Relaxed structures: Cd3HgTe4

The amount of As in Cd3HgTe4 was varied, by putting it in place of one Te atom (site 2 of 4) in cells of 32 and 8 atoms. In each cell the atoms and the lattice relaxed.

As substituting for Te (site 2 of 4) in Cd3HgTe4 (R3m), 6.25% As, relaxed in PBE (VASP):
{"group": "R3m", "cell": {"a": 9.312, "c": 45.82}, "sites": [["As", "3a", 0, 0, 0.8098], ["Cd", "3a", 0, 0, 0.0005], ["Cd", "3a", 0, 0, 0.2491], ["Cd", "3a", 0, 0, 0.7518], ["Cd", "9b", 0.0009, 0.5005, 0.0005], ["Cd", "9b", 0.0009, 0.5005, 0.2501], ["Cd", "9b", 0.167, 0.334, 0.0845], ["Hg", "3a", 0, 0, 0.4978], ["Hg", "9b", 0.034, 0.517, 0.4988], ["Te", "3a", 0, 0, 0.0629], ["Te", "3a", 0, 0, 0.312], ["Te", "3a", 0, 0, 0.5617], ["Te", "9b", 0.0002, 0.5001, 0.3127], ["Te", "9b", 0.0013, 0.5006, 0.5619], ["Te", "9b", 0.0066, 0.5033, 0.8134], ["Te", "9b", 0.1667, 0.3335, 0.3962]]}

As substituting for Te (site 2 of 4) in Cd3HgTe4 (R3m), 25% As, relaxed in PBE (VASP):
8
Lattice="-4.5718 0 0 2.2859 -3.9593 0 2.2859 1.3198 15.1912" pbc="T T T"
Te 0 -2.64 0.958
Cd 0 -2.64 3.83
Te -2.286 -1.32 4.866
Hg 2.286 -1.32 7.874
As 0 0 8.51
Cd 0 0 11.154
Te 0 -2.64 12.266
Cd 0 -2.64 15.105
